Relaxed structures: BaSrCuO2Se

In BaSrCuO2Se, a fraction x of the Cu atoms was replaced by Pd. Every composition used one cell of 12 atoms with 2 of these sites, and the atoms and the lattice relaxed.

BaSrCuO2Se (I4/mmm), relaxed in vdW-DF3-opt1 (Quantum ESPRESSO):
{"group": "I4/mmm", "cell": {"a": 5.595, "c": 14.344}, "sites": [["Ba", "4e", 0, 0, 0.3783], ["Cu", "4d", 0, 0.5, 0.25], ["O", "8f", 0.25, 0.25, 0.25], ["Se", "4c", 0, 0.5, 0], ["Sr", "4e", 0, 0, 0.1339]]}

Ba2Sr2CuPdO4Se2 (I-4m2), relaxed in PBEsol (our DFT code):
{"group": "I-4m2", "cell": {"a": 5.647, "c": 14.27}, "sites": [["Ba", "4e", 0, 0, 0.3771], ["Cu", "2d", 0, 0.5, 0.75], ["O", "8h", 0.2433, 0.2567, 0.75], ["Pd", "2c", 0, 0.5, 0.25], ["Se", "4f", 0, 0.5, 0.5023], ["Sr", "4e", 0, 0, 0.1342]]}

Ba2Sr2CuPdO4Se2 (I-4m2), relaxed in vdW-DF3-opt1 (Quantum ESPRESSO):
{"group": "I-4m2", "cell": {"a": 5.681, "c": 14.303}, "sites": [["Ba", "4e", 0, 0, 0.3778], ["Cu", "2d", 0, 0.5, 0.75], ["O", "8h", 0.2423, 0.2577, 0.75], ["Pd", "2c", 0, 0.5, 0.25], ["Se", "4f", 0, 0.5, 0.502], ["Sr", "4e", 0, 0, 0.1344]]}

Ba2Sr2CuPdO4Se2 (I-4m2), relaxed in HSE06 (our DFT code):
{"group": "I-4m2", "cell": {"a": 5.675, "c": 14.494}, "sites": [["Ba", "4e", 0, 0, 0.377], ["Cu", "2d", 0, 0.5, 0.75], ["O", "8h", 0.2439, 0.2561, 0.75], ["Pd", "2c", 0, 0.5, 0.25], ["Se", "4f", 0, 0.5, 0.5041], ["Sr", "4e", 0, 0, 0.1336]]}

BaSrPdO2Se (I4/mmm), unstable to distortion according to a learned potential, relaxed in PBEsol (our DFT code):
{"group": "I4/mmm", "cell": {"a": 5.73, "c": 14.216}, "sites": [["Ba", "4e", 0, 0, 0.3771], ["O", "8f", 0.25, 0.25, 0.25], ["Pd", "4d", 0, 0.5, 0.25], ["Se", "4c", 0, 0.5, 0], ["Sr", "4e", 0, 0, 0.1333]]}

BaSrPdO2Se (I4/mmm), unstable to distortion according to a learned potential, relaxed in vdW-DF3-opt1 (Quantum ESPRESSO):
{"group": "I4/mmm", "cell": {"a": 5.78, "c": 14.203}, "sites": [["Ba", "4e", 0, 0, 0.3774], ["O", "8f", 0.25, 0.25, 0.25], ["Pd", "4d", 0, 0.5, 0.25], ["Se", "4c", 0, 0.5, 0], ["Sr", "4e", 0, 0, 0.134]]}

BaSrPdO2Se (I4/mmm), unstable to distortion according to a learned potential, relaxed in HSE06 (our DFT code):
{"group": "I4/mmm", "cell": {"a": 5.72, "c": 14.676}, "sites": [["Ba", "4e", 0, 0, 0.3772], ["O", "8f", 0.25, 0.25, 0.25], ["Pd", "4d", 0, 0.5, 0.25], ["Se", "4c", 0, 0.5, 0], ["Sr", "4e", 0, 0, 0.1337]]}
